Relaxed structures: FeCo2Ga

In FeCo2Ga, every Ga atom was replaced by Zn, In or Pb. Each began in the structure of FeCo2Ga, and the atoms and the lattice relaxed within its symmetry.

FeCo2Ga (Fm-3m), spin-polarized, relaxed in r2SCAN (our DFT code):
{"group": "Fm-3m", "cell": {"a": 5.671}, "sites": [["Co", "8c", 0.25, 0.25, 0.25], ["Fe", "4a", 0, 0, 0], ["Ga", "4b", 0, 0, 0.5]]}

FeCo2Ga (Fm-3m), spin-polarized, relaxed in BEEF-vdW (VASP):
{"group": "Fm-3m", "cell": {"a": 5.733}, "sites": [["Co", "8c", 0.25, 0.25, 0.25], ["Fe", "4a", 0, 0, 0], ["Ga", "4b", 0, 0, 0.5]]}

FeCo2Ga (Fm-3m), spin-polarized, relaxed in HSE06 (our DFT code):
{"group": "Fm-3m", "cell": {"a": 5.765}, "sites": [["Co", "8c", 0.25, 0.25, 0.25], ["Fe", "4a", 0, 0, 0], ["Ga", "4b", 0, 0, 0.5]]}

FeCo2Ga (Fm-3m), spin-polarized, relaxed in HISS (our DFT code) (doubtful):
{"group": "Fm-3m", "cell": {"a": 5.844}, "sites": [["Co", "8c", 0.25, 0.25, 0.25], ["Fe", "4a", 0, 0, 0], ["Ga", "4b", 0, 0, 0.5]]}

FeCo2Zn (Fm-3m), spin-polarized, relaxed in BEEF-vdW (VASP):
{"group": "Fm-3m", "cell": {"a": 5.726}, "sites": [["Co", "8c", 0.25, 0.25, 0.25], ["Fe", "4a", 0, 0, 0], ["Zn", "4b", 0, 0, 0.5]]}

FeCo2Zn (Fm-3m), spin-polarized, relaxed in HSE06 (our DFT code):
{"group": "Fm-3m", "cell": {"a": 5.866}, "sites": [["Co", "8c", 0.25, 0.25, 0.25], ["Fe", "4a", 0, 0, 0], ["Zn", "4b", 0, 0, 0.5]]}

FeCo2Zn (Fm-3m), spin-polarized, relaxed in HISS (our DFT code):
{"group": "Fm-3m", "cell": {"a": 5.885}, "sites": [["Co", "8c", 0.25, 0.25, 0.25], ["Fe", "4a", 0, 0, 0], ["Zn", "4b", 0, 0, 0.5]]}

FeCo2In (Fm-3m), spin-polarized, relaxed in r2SCAN (our DFT code):
{"group": "Fm-3m", "cell": {"a": 5.941}, "sites": [["Co", "8c", 0.25, 0.25, 0.25], ["Fe", "4a", 0, 0, 0], ["In", "4b", 0, 0, 0.5]]}

FeCo2In (Fm-3m), spin-polarized, relaxed in BEEF-vdW (VASP):
{"group": "Fm-3m", "cell": {"a": 6.002}, "sites": [["Co", "8c", 0.25, 0.25, 0.25], ["Fe", "4a", 0, 0, 0], ["In", "4b", 0, 0, 0.5]]}

FeCo2In (Fm-3m), spin-polarized, relaxed in HSE06 (our DFT code):
{"group": "Fm-3m", "cell": {"a": 6.119}, "sites": [["Co", "8c", 0.25, 0.25, 0.25], ["Fe", "4a", 0, 0, 0], ["In", "4b", 0, 0, 0.5]]}

FeCo2In (Fm-3m), spin-polarized, relaxed in HISS (our DFT code) (doubtful):
{"group": "Fm-3m", "cell": {"a": 6.143}, "sites": [["Co", "8c", 0.25, 0.25, 0.25], ["Fe", "4a", 0, 0, 0], ["In", "4b", 0, 0, 0.5]]}

FeCo2Pb (Fm-3m), spin-polarized, relaxed in PBEsol (our DFT code):
{"group": "Fm-3m", "cell": {"a": 6.012}, "sites": [["Co", "8c", 0.25, 0.25, 0.25], ["Fe", "4a", 0, 0, 0], ["Pb", "4b", 0, 0, 0.5]]}

FeCo2Pb (Fm-3m), spin-polarized, relaxed in BEEF-vdW (VASP):
{"group": "Fm-3m", "cell": {"a": 6.151}, "sites": [["Co", "8c", 0.25, 0.25, 0.25], ["Fe", "4a", 0, 0, 0], ["Pb", "4b", 0, 0, 0.5]]}

FeCo2Pb (Fm-3m), spin-polarized, relaxed in HSE06 (our DFT code):
{"group": "Fm-3m", "cell": {"a": 6.132}, "sites": [["Co", "8c", 0.25, 0.25, 0.25], ["Fe", "4a", 0, 0, 0], ["Pb", "4b", 0, 0, 0.5]]}

FeCo2Pb (Fm-3m), spin-polarized, relaxed in HISS (our DFT code):
{"group": "Fm-3m", "cell": {"a": 6.236}, "sites": [["Co", "8c", 0.25, 0.25, 0.25], ["Fe", "4a", 0, 0, 0], ["Pb", "4b", 0, 0, 0.5]]}

FeCo2Pb (Fm-3m), held on the lattice of FeCo2Ga, spin-polarized, relaxed in r2SCAN (our DFT code):
{"group": "Fm-3m", "cell": {"a": 5.671}, "sites": [["Co", "8c", 0.25, 0.25, 0.25], ["Fe", "4a", 0, 0, 0], ["Pb", "4b", 0, 0, 0.5]]}

FeCo2Pb (Fm-3m), held on the lattice of FeCo2Ga, spin-polarized, relaxed in PBEsol (our DFT code):
{"group": "Fm-3m", "cell": {"a": 5.636}, "sites": [["Co", "8c", 0.25, 0.25, 0.25], ["Fe", "4a", 0, 0, 0], ["Pb", "4b", 0, 0, 0.5]]}

FeCo2Pb (Fm-3m), held on the lattice of FeCo2Ga, spin-polarized, relaxed in BEEF-vdW (VASP):
{"group": "Fm-3m", "cell": {"a": 5.733}, "sites": [["Co", "8c", 0.25, 0.25, 0.25], ["Fe", "4a", 0, 0, 0], ["Pb", "4b", 0, 0, 0.5]]}

FeCo2Pb (Fm-3m), held on the lattice of FeCo2Ga, spin-polarized, relaxed in HSE06 (our DFT code):
{"group": "Fm-3m", "cell": {"a": 5.766}, "sites": [["Co", "8c", 0.25, 0.25, 0.25], ["Fe", "4a", 0, 0, 0], ["Pb", "4b", 0, 0, 0.5]]}

FeCo2Pb (Fm-3m), held on the lattice of FeCo2Ga, spin-polarized, relaxed in HISS (our DFT code):
{"group": "Fm-3m", "cell": {"a": 5.843}, "sites": [["Co", "8c", 0.25, 0.25, 0.25], ["Fe", "4a", 0, 0, 0], ["Pb", "4b", 0, 0, 0.5]]}
